Relaxed structures: Ba3LaAs2

Films of Ba3LaAs2 with (100) faces were cut to different thicknesses. Each has the bulk's composition, and bare surfaces. Indices refer to the conventional cell of the ordered crystal (Immm). On the tetragonal axes of the simpler crystal in which Ba and La aren't told apart, (100) is of the type {100}. The in-plane lattice was held at the bulk's, and all atoms relaxed.

The (100) surface of Ba3LaAs2 (Immm), 4.7 Å film, relaxed in PBEsol:
12
Lattice="17.4334 0 0 0 4.9501 0 0 0 15.3286" pbc="T T F"
La 0 4.948 5.992
Ba 3.455 2.473 6.227
Ba 13.978 2.473 6.227
Ba 8.717 4.948 6.472
As 6.552 2.473 7.457
As 10.881 2.473 7.457
As 2.164 4.948 7.872
As 15.269 4.948 7.872
Ba 0 2.473 8.857
Ba 5.261 4.948 9.102
Ba 12.172 4.948 9.102
La 8.717 2.473 9.336

The (100) surface of Ba3LaAs2 (Immm), 7.0 Å film, relaxed in PBEsol:
18
Lattice="17.4334 0 0 0 4.9501 0 0 0 17.6572" pbc="T T F"
Ba 8.717 4.948 5.7
Ba 3.401 2.473 6.526
Ba 14.032 2.473 6.526
As 6.588 2.473 6.688
As 10.845 2.473 6.688
La 0 4.948 6.778
Ba 0 2.473 8.829
La 8.717 2.473 8.829
As 2.275 4.948 8.829
Ba 5.763 4.948 8.829
Ba 11.67 4.948 8.829
As 15.158 4.948 8.829
La 0 4.948 10.879
As 6.588 2.473 10.97
As 10.845 2.473 10.97
Ba 3.401 2.473 11.131
Ba 14.032 2.473 11.131
Ba 8.717 4.948 11.957

The (100) surface of Ba3LaAs2 (Immm), 9.3 Å film, relaxed in PBEsol:
24
Lattice="17.4334 0 0 0 4.9501 0 0 0 19.9858" pbc="T T F"
La 0 4.947 6.124
Ba 3.601 2.472 6.296
Ba 13.832 2.472 6.296
Ba 8.717 4.947 6.556
As 6.573 2.472 7.479
As 10.86 2.472 7.479
Ba 0 2.473 8.093
As 2.31 4.947 8.053
As 15.123 4.947 8.053
Ba 5.563 4.947 9.275
Ba 11.87 4.947 9.275
La 8.717 2.473 9.624
La 0 4.946 10.362
Ba 3.154 2.472 10.711
Ba 14.28 2.472 10.711
As 6.406 2.471 11.933
As 11.027 2.471 11.933
Ba 8.717 4.946 11.893
As 2.144 4.947 12.507
As 15.29 4.947 12.507
Ba 0 2.472 13.43
Ba 5.115 4.947 13.689
Ba 12.318 4.947 13.689
La 8.717 2.472 13.862
